Relaxed structures: ScNbS2Se2

In ScNbS2Se2, every Sc atom was replaced by Ga, In or Bi. Each began in the structure of ScNbS2Se2, and the atoms and the lattice relaxed within its symmetry.

ScNbS2Se2 (P3m1), relaxed in PBE+D3(BJ) (VASP):
{"group": "P3m1", "cell": {"a": 3.447, "c": 11.776}, "sites": [["Nb", "1a", 0, 0, 0.7366], ["S", "1b", "1/3", "2/3", 0.3929], ["S", "1c", "2/3", "1/3", 0.6116], ["Sc", "1a", 0, 0, 0.27], ["Se", "1b", "1/3", "2/3", 0.1074], ["Se", "1c", "2/3", "1/3", 0.8814]]}

GaNbS2Se2 (P3m1), held on the lattice of ScNbS2Se2, relaxed in PBE+D3(BJ) (VASP):
{"group": "P3m1", "cell": {"a": 3.449, "c": 11.758}, "sites": [["Ga", "1a", 0, 0, 0.2727], ["Nb", "1a", 0, 0, 0.7357], ["S", "1b", "1/3", "2/3", 0.3847], ["S", "1c", "2/3", "1/3", 0.61], ["Se", "1b", "1/3", "2/3", 0.1159], ["Se", "1c", "2/3", "1/3", 0.8811]]}
